Relaxed structures: InGa4AlN6

In InGa4AlN6, every N atom was replaced by P, As or Sb. Each began in the structure of InGa4AlN6, and the atoms and the lattice relaxed within its symmetry.

InGa4AlN6 (P3m1), relaxed in r2SCAN (our DFT code):
{"group": "P3m1", "cell": {"a": 3.223, "c": 15.838}, "sites": [["Al", "1a", 0, 0, 0.51], ["Ga", "1a", 0, 0, 0.1577], ["Ga", "1a", 0, 0, 0.8322], ["Ga", "1c", "2/3", "1/3", 0.6695], ["Ga", "1c", "2/3", "1/3", 0.9951], ["In", "1c", "2/3", "1/3", 0.3364], ["N", "1a", 0, 0, 0.2791], ["N", "1a", 0, 0, 0.6291], ["N", "1a", 0, 0, 0.9553], ["N", "1c", "2/3", "1/3", 0.1182], ["N", "1c", "2/3", "1/3", 0.4747], ["N", "1c", "2/3", "1/3", 0.7926]]}

InGa4AlN6 (P3m1), relaxed in LDA (CP2K):
{"group": "P3m1", "cell": {"a": 3.204, "c": 15.772}, "sites": [["Al", "1a", 0, 0, 0.5099], ["Ga", "1a", 0, 0, 0.158], ["Ga", "1a", 0, 0, 0.8321], ["Ga", "1c", "2/3", "1/3", 0.6692], ["Ga", "1c", "2/3", "1/3", 0.9951], ["In", "1c", "2/3", "1/3", 0.3373], ["N", "1a", 0, 0, 0.2794], ["N", "1a", 0, 0, 0.6287], ["N", "1a", 0, 0, 0.9552], ["N", "1c", "2/3", "1/3", 0.1182], ["N", "1c", "2/3", "1/3", 0.4748], ["N", "1c", "2/3", "1/3", 0.7922]]}

InGa4AlP6 (P3m1), relaxed in r2SCAN (our DFT code):
{"group": "P3m1", "cell": {"a": 3.897, "c": 19.328}, "sites": [["Al", "1a", 0, 0, 0.5066], ["Ga", "1a", 0, 0, 0.1598], ["Ga", "1a", 0, 0, 0.8337], ["Ga", "1c", "2/3", "1/3", 0.6706], ["Ga", "1c", "2/3", "1/3", 0.9969], ["In", "1c", "2/3", "1/3", 0.3347], ["P", "1a", 0, 0, 0.2817], ["P", "1a", 0, 0, 0.6298], ["P", "1a", 0, 0, 0.9564], ["P", "1c", "2/3", "1/3", 0.1197], ["P", "1c", "2/3", "1/3", 0.4666], ["P", "1c", "2/3", "1/3", 0.7933]]}

InGa4AlP6 (P3m1), relaxed in PBEsol (our DFT code):
{"group": "P3m1", "cell": {"a": 3.887, "c": 19.265}, "sites": [["Al", "1a", 0, 0, 0.5065], ["Ga", "1a", 0, 0, 0.1598], ["Ga", "1a", 0, 0, 0.8337], ["Ga", "1c", "2/3", "1/3", 0.6706], ["Ga", "1c", "2/3", "1/3", 0.9968], ["In", "1c", "2/3", "1/3", 0.3348], ["P", "1a", 0, 0, 0.2818], ["P", "1a", 0, 0, 0.6299], ["P", "1a", 0, 0, 0.9565], ["P", "1c", "2/3", "1/3", 0.1197], ["P", "1c", "2/3", "1/3", 0.4664], ["P", "1c", "2/3", "1/3", 0.7934]]}

InGa4AlP6 (P3m1), relaxed in LDA (CP2K):
{"group": "P3m1", "cell": {"a": 3.859, "c": 19.149}, "sites": [["Al", "1a", 0, 0, 0.5065], ["Ga", "1a", 0, 0, 0.1598], ["Ga", "1a", 0, 0, 0.8337], ["Ga", "1c", "2/3", "1/3", 0.6706], ["Ga", "1c", "2/3", "1/3", 0.9969], ["In", "1c", "2/3", "1/3", 0.3349], ["P", "1a", 0, 0, 0.2817], ["P", "1a", 0, 0, 0.6297], ["P", "1a", 0, 0, 0.9564], ["P", "1c", "2/3", "1/3", 0.1197], ["P", "1c", "2/3", "1/3", 0.4666], ["P", "1c", "2/3", "1/3", 0.7933]]}

InGa4AlAs6 (P3m1), relaxed in r2SCAN (our DFT code):
{"group": "P3m1", "cell": {"a": 4.046, "c": 20.058}, "sites": [["Al", "1a", 0, 0, 0.506], ["As", "1a", 0, 0, 0.2825], ["As", "1a", 0, 0, 0.6292], ["As", "1a", 0, 0, 0.9565], ["As", "1c", "2/3", "1/3", 0.1201], ["As", "1c", "2/3", "1/3", 0.4663], ["As", "1c", "2/3", "1/3", 0.7931], ["Ga", "1a", 0, 0, 0.1604], ["Ga", "1a", 0, 0, 0.8336], ["Ga", "1c", "2/3", "1/3", 0.6703], ["Ga", "1c", "2/3", "1/3", 0.9971], ["In", "1c", "2/3", "1/3", 0.3348]]}

InGa4AlAs6 (P3m1), relaxed in LDA (CP2K):
{"group": "P3m1", "cell": {"a": 4.011, "c": 19.882}, "sites": [["Al", "1a", 0, 0, 0.5059], ["As", "1a", 0, 0, 0.2827], ["As", "1a", 0, 0, 0.6292], ["As", "1a", 0, 0, 0.9565], ["As", "1c", "2/3", "1/3", 0.1202], ["As", "1c", "2/3", "1/3", 0.4664], ["As", "1c", "2/3", "1/3", 0.7931], ["Ga", "1a", 0, 0, 0.1604], ["Ga", "1a", 0, 0, 0.8335], ["Ga", "1c", "2/3", "1/3", 0.6701], ["Ga", "1c", "2/3", "1/3", 0.997], ["In", "1c", "2/3", "1/3", 0.335]]}

InGa4AlSb6 (P3m1), relaxed in r2SCAN (our DFT code):
{"group": "P3m1", "cell": {"a": 4.375, "c": 21.69}, "sites": [["Al", "1a", 0, 0, 0.5054], ["Ga", "1a", 0, 0, 0.1609], ["Ga", "1a", 0, 0, 0.8338], ["Ga", "1c", "2/3", "1/3", 0.6703], ["Ga", "1c", "2/3", "1/3", 0.9974], ["In", "1c", "2/3", "1/3", 0.3343], ["Sb", "1a", 0, 0, 0.2833], ["Sb", "1a", 0, 0, 0.6294], ["Sb", "1a", 0, 0, 0.9568], ["Sb", "1c", "2/3", "1/3", 0.1205], ["Sb", "1c", "2/3", "1/3", 0.4647], ["Sb", "1c", "2/3", "1/3", 0.7933]]}

InGa4AlSb6 (P3m1), relaxed in LDA (CP2K):
{"group": "P3m1", "cell": {"a": 4.323, "c": 21.398}, "sites": [["Al", "1a", 0, 0, 0.5058], ["Ga", "1a", 0, 0, 0.1602], ["Ga", "1a", 0, 0, 0.8336], ["Ga", "1c", "2/3", "1/3", 0.6705], ["Ga", "1c", "2/3", "1/3", 0.9968], ["In", "1c", "2/3", "1/3", 0.3347], ["Sb", "1a", 0, 0, 0.2831], ["Sb", "1a", 0, 0, 0.6298], ["Sb", "1a", 0, 0, 0.9568], ["Sb", "1c", "2/3", "1/3", 0.1202], ["Sb", "1c", "2/3", "1/3", 0.465], ["Sb", "1c", "2/3", "1/3", 0.7935]]}
